Relaxed structures: TaNb2C2

In TaNb2C2, a fraction x of the Nb atoms was replaced by W. Every composition used one cell of 10 atoms with 4 of these sites, and the atoms and the lattice relaxed.

TaNb2C2 (C2/m), relaxed in PBEsol:
{"group": "C2/m", "cell": {"a": 5.425, "b": 3.133, "c": 7.652, "beta": 103.6}, "sites": [["C", "4i", 0.1084, 0.5, 0.8249], ["Nb", "4i", 0.2216, 0, 0.6651], ["Ta", "2a", 0, 0, 0]]}

TaNb2C2 (C2/m), relaxed in r2SCAN:
{"group": "C2/m", "cell": {"a": 5.458, "b": 3.153, "c": 7.705, "beta": 103.6}, "sites": [["C", "4i", 0.1086, 0.5, 0.8257], ["Nb", "4i", 0.2213, 0, 0.665], ["Ta", "2a", 0, 0, 0]]}

TaNb2C2 (C2/m), relaxed in HSE12s:
{"group": "C2/m", "cell": {"a": 5.426, "b": 3.137, "c": 7.659, "beta": 103.57}, "sites": [["C", "4i", 0.1083, 0.5, 0.8247], ["Nb", "4i", 0.2214, 0, 0.6656], ["Ta", "2a", 0, 0, 0]]}

TaNb2C2 (C2/m), relaxed in HSE06:
{"group": "C2/m", "cell": {"a": 5.434, "b": 3.141, "c": 7.666, "beta": 103.58}, "sites": [["C", "4i", 0.1083, 0.5, 0.8248], ["Nb", "4i", 0.2213, 0, 0.6653], ["Ta", "2a", 0, 0, 0]]}

Ta2Nb3WC4 (Pm), relaxed in r2SCAN:
{"group": "Pm", "cell": {"a": 5.418, "b": 3.125, "c": 7.673, "beta": 103.71}, "sites": [["C", "1a", 0.3958, 0, 0.177], ["C", "1a", 0.6092, 0, 0.8251], ["C", "1b", 0.1073, 0.5, 0.8261], ["C", "1b", 0.8898, 0.5, 0.179], ["Nb", "1a", 0.2182, 0, 0.6619], ["Nb", "1b", 0.2804, 0.5, 0.3384], ["Nb", "1b", 0.7196, 0.5, 0.6589], ["Ta", "1a", 0.0001, 0, 0.0015], ["Ta", "1b", 0.5011, 0.5, 0.9998], ["W", "1a", 0.7784, 0, 0.3323]]}

TaNbWC2 (P2/m), relaxed in r2SCAN:
{"group": "P2/m", "cell": {"a": 5.364, "b": 3.1, "c": 7.644, "beta": 103.39}, "sites": [["C", "2m", 0.3907, 0, 0.1781], ["C", "2n", 0.1068, 0.5, 0.8222], ["Nb", "2m", 0.2231, 0, 0.6557], ["Ta", "1a", 0, 0, 0], ["Ta", "1e", 0.5, 0.5, 0], ["W", "2n", 0.2771, 0.5, 0.3339]]}

TaNbWC2 (P2/m), relaxed in HSE12s:
{"group": "P2/m", "cell": {"a": 5.331, "b": 3.081, "c": 7.611, "beta": 103.28}, "sites": [["C", "2m", 0.391, 0, 0.178], ["C", "2n", 0.1077, 0.5, 0.8216], ["Nb", "2m", 0.2244, 0, 0.6566], ["Ta", "1a", 0, 0, 0], ["Ta", "1e", 0.5, 0.5, 0], ["W", "2n", 0.2759, 0.5, 0.3329]]}

TaNbWC2 (P2/m), relaxed in HSE06:
{"group": "P2/m", "cell": {"a": 5.339, "b": 3.086, "c": 7.622, "beta": 103.32}, "sites": [["C", "2m", 0.3911, 0, 0.178], ["C", "2n", 0.1074, 0.5, 0.8217], ["Nb", "2m", 0.2237, 0, 0.6565], ["Ta", "1a", 0, 0, 0], ["Ta", "1e", 0.5, 0.5, 0], ["W", "2n", 0.2767, 0.5, 0.3336]]}

Ta2NbW3C4 (Pm), relaxed in r2SCAN:
{"group": "Pm", "cell": {"a": 5.319, "b": 3.071, "c": 7.637, "beta": 103.38}, "sites": [["C", "1a", 0.3921, 0, 0.1826], ["C", "1a", 0.6055, 0, 0.8237], ["C", "1b", 0.1103, 0.5, 0.8214], ["C", "1b", 0.8949, 0.5, 0.1795], ["Nb", "1b", 0.7188, 0.5, 0.6544], ["Ta", "1a", 0.9984, 0, 0.9983], ["Ta", "1b", 0.5007, 0.5, 0.002], ["W", "1a", 0.222, 0, 0.6607], ["W", "1a", 0.7819, 0, 0.3366], ["W", "1b", 0.2754, 0.5, 0.3408]]}

TaW2C2 (C2/m), relaxed in PBEsol:
{"group": "C2/m", "cell": {"a": 5.266, "b": 3.038, "c": 7.555, "beta": 103.32}, "sites": [["C", "4i", 0.1066, 0.5, 0.8184], ["Ta", "2a", 0, 0, 0], ["W", "4i", 0.2204, 0, 0.658]]}

TaW2C2 (C2/m), relaxed in HSE12s:
{"group": "C2/m", "cell": {"a": 5.261, "b": 3.033, "c": 7.557, "beta": 103.32}, "sites": [["C", "4i", 0.1067, 0.5, 0.8188], ["Ta", "2a", 0, 0, 0], ["W", "4i", 0.2207, 0, 0.659]]}
